Magnetic moments of Bi6Fe2Ti3O18 (Cm)

The starting structure is Materials Project mp-1217427.

VASP relaxed the atoms and the lattice in PBE+U, with PBE PAW potentials (O, Ti_pv, Fe_pv, Bi), a 520 eV cutoff, Gaussian smearing of 0.05 eV, U = 5.3 eV on Fe d and 6×6×1 k-points along the computed cell's own vectors. r2SCAN was run once at that geometry, with no U, from the same starting spins. The spins are collinear and spin–orbit coupling is left out, so no moment has an orbital part. An atom's moment is the part within a sphere round it, so the atoms' moments needn't add up to the cell's. In a test, such moments on V to Ni lay typically 0.2 to 0.4 μB from measured ordered moments. In a test, a search of spin orders like the one below ended with antiparallel spins for three in four known antiferromagnets, and with parallel ones for seven in eight ferromagnets.

Computing times, on virtual CPUs of a shared server
Method | k-points | Work | Runs | Total CPU time
PBE+U (VASP) | 6×6×1 | 1 cell of 29 atoms, relaxed | 6 | 3.4 h
r2SCAN (VASP) | 6×6×1 | 1 cell of 29 atoms, fixed geometry | 1 | 5.8 h
A total includes any relaxation, mostly from another method's geometry, and further runs for band edges, spin states, other properties or references, whose cells and meshes can differ.

A machine-learned potential finds that the relaxed structure, once disturbed, distorts and gains about 18 meV per atom or more. The PBE+U formation energy is against the pure elements, each relaxed by the same method but with no U on Fe. It includes the fitted corrections of Wang et al. (2021) that the Materials Project uses: −0.687 eV for each O and −2.256 eV for each Fe. In a test on known compounds, such values lay typically 0.05 eV per atom from measured enthalpies, and over 0.18 in one case of ten. It doesn't show whether the crystal is stable against other compounds.

Property | Method and value
Net spin moment of the 29-atom cell | PBE+U gives 0.00 μB, r2SCAN gives 0.00 μB
Formation energy | PBE+U gives −2.216 eV/atom
Volume | PBE+U gives 13.63 Å³ per atom

In PBE+U the state given has antiparallel spins that cancel, and a gap at the computed k-points. Its spins started with sizes of 5 μB on Fe. The crystal was first relaxed from a start with parallel spins, and one other pattern of signs was then tried at that geometry. That lay 36 meV per atom of Fe below the first state, so it was relaxed in its turn and is the one given. The first had parallel spins, with a net moment of 10.00 μB for this cell. An order that wasn't tried may lie lower. The relaxation kept the symmetry of the atoms and their starting spins. Any distortions of under 0.02 Å were then averaged out.

The crystal is monoclinic, Cm (No. 8), with a = 5.734 Å, b = 5.569 Å, c = 24.866 Å, β = 95.5°. These and the sites are of the conventional cell, and the computed one has 29 atoms.

Element | Site | Position | Spin moment in PBE+U (μB) | Spin moment in r2SCAN (μB)
O | 4b | 0.3933, 0.2416, 0.3205 | 0.00 | 0.00
O | 4b | 0.0691, 0.2421, 0.6816 | 0.00 | 0.00
O | 4b | 0.2983, 0.2360, 0.1554 | −0.16 | −0.21
O | 4b | 0.1228, 0.2407, 0.8320 | 0.00 | 0.00
O | 2a | 0.6967, 0, 0.4065 | 0.00 | 0.00
O | 2a | 0.2949, 0, 0.5968 | 0.00 | 0.00
O | 2a | 0.5871, 0, 0.2425 | −0.10 | −0.13
O | 2a | 0.3339, 0, 0.7556 | 0.00 | 0.00
O | 4b | 0.0841, 0.2485, 0.5049 | 0.00 | 0.00
O | 2a | 0.4947, 0, 0.0772 | 0.03 | 0.05
O | 2a | 0.4031, 0, 0.9119 | 0.06 | 0.06
O | 4b | 0.2078, 0.2371, 0.9897 | 0.16 | 0.22
Ti | 2a | 0.4267, 0, 0.8342 | 0.02 | 0.02
Ti | 2a | 0.6847, 0, 0.3358 | −0.01 | −0.01
Ti | 2a | 0.3591, 0, 0.6701 | 0.00 | 0.00
Fe | 2a | 0.4917, 0, 0.9980 | 4.32 | 4.13
Fe | 2a | 0.5834, 0, 0.1632 | −4.32 | −4.13
Bi | 2a | 0.0245, 0, 0.9258 | 0.01 | 0.01
Bi | 2a | 0.1185, 0, 0.0918 | −0.01 | −0.01
Bi | 2a | 0.9187, 0, 0.5589 | 0.00 | 0.00
Bi | 2a | 0.3548, 0, 0.4568 | 0.00 | 0.00
Bi | 2a | 0.9488, 0, 0.7500 | 0.00 | 0.00
Bi | 2a | 0.2159, 0, 0.2568 | 0.00 | 0.00